Relaxed structures: Fe3Al

In Fe3Al, one Al atom in 8 was replaced by Si, Zn or Sn. All runs used one cell of 32 atoms, in which the atoms and the lattice relaxed.

Si substituting for Al in Fe3Al (Fm-3m), 1 in 8, spin-polarized, relaxed in PBEsol (VASP):
{"group": "Fm-3m", "cell": {"a": 11.29}, "sites": [["Al", "4b", 0, 0, 0.5], ["Al", "24d", 0, 0.25, 0.25], ["Fe", "8c", 0.25, 0.25, 0.25], ["Fe", "24e", 0, 0, 0.2513], ["Fe", "32f", 0.1224, 0.1224, 0.1224], ["Fe", "32f", 0.1249, 0.1249, 0.3751], ["Si", "4a", 0, 0, 0]]}

Sn substituting for Al in Fe3Al (Fm-3m), 1 in 8, spin-polarized, relaxed in PBEsol (VASP):
{"group": "Fm-3m", "cell": {"a": 11.385}, "sites": [["Al", "4b", 0, 0, 0.5], ["Al", "24d", 0, 0.25, 0.25], ["Fe", "8c", 0.25, 0.25, 0.25], ["Fe", "24e", 0, 0, 0.252], ["Fe", "32f", 0.125, 0.125, 0.375], ["Fe", "32f", 0.1285, 0.1285, 0.1285], ["Sn", "4a", 0, 0, 0]]}
